Hexagonal LaGaGe from first principles

The starting structure is a calculated one from the Open Quantum Materials Database.

How was it computed?
r2SCAN: meta-GGA DFT (our DFT code), gave the structure
PBEsol: plane-wave DFT (our DFT code), relaxed for itself

Computing times, on virtual CPUs of a shared AMD EPYC server
Method | k-points | One run
r2SCAN (our DFT code) | 10×10×4 | 35 s on 1 CPU
PBEsol (our DFT code) | 10×10×4 | 27 s on 1 CPU
mBEEF (VASP) | 10×10×4 | not given
MS2 (VASP) | 10×10×4 | not given
HSE06 (our DFT code) | 8×8×3 | 33 s on 4 CPUs
One run is the wall time to compute the 6-atom cell from scratch, at fixed geometry with those k-points, plus any analysis of its bands, orbitals and charges, which differs between methods.

The plasma energy is the unscreened one, from the bands' slopes on the Fermi surface, which was sampled on a fine grid of its own, and not on the k-mesh. It is not the plasmon's energy, which is shifted by transitions between bands. Among metals that have been measured, Drude fits to optical data mostly come within 10% of such values for simple and noble metals. They are up to about 40% lower for transition metals and their compounds, and lower still for strongly correlated ones. The mean over directions is a root mean square. The resistivity is only the part that phonons cause in a perfect, ordered crystal, by the Boltzmann equation with harmonic phonons and no thermal expansion. In tests, half of 74 compounds measured 1.1 to 2 times r2SCAN's value, or 1.2 to 2.1 times PBEsol's, in part from their defects. A quarter measured more, carbides often several times as much, and a few about a third less than was computed. The mean over directions is the inverse of the mean conductivity, and is near a polycrystal's value.

What does the calculation predict?
Method | Formation energy (eV/atom) | Volume per atom (Å³) | Resistivity from phonons at 300 K (mean over directions), in μΩ cm | Drude plasma energy (mean over directions), in eV
r2SCAN | −0.806 | 23.67 | 59.7 | 3.12
PBEsol | −0.758 | 22.80 | 52.8 | 3.18

It has no band gap in r2SCAN, and the states at the Fermi level are mainly La d and Ge p. It has none in HSE06 either.

What has been measured?
A sample of this composition has been made, with a cell that fits I41md (Ram et al., 2023).

What is known of its stability?
At 0 K, r2SCAN finds no imaginary vibration in a supercell of 192 atoms.

Where are the atoms?
The crystal is hexagonal (P6/mmm). Its primitive cell in extended XYZ format, in Å:
6
Lattice="4.3353 0 0 -2.1676 3.7545 0 0 0 8.7263" pbc="T T T"
Ga 0 2.503 4.363
Ga 2.168 1.251 4.363
Ge 0 2.503 0
Ge 2.168 1.251 0
La 0 0 2.124
La 0 0 6.603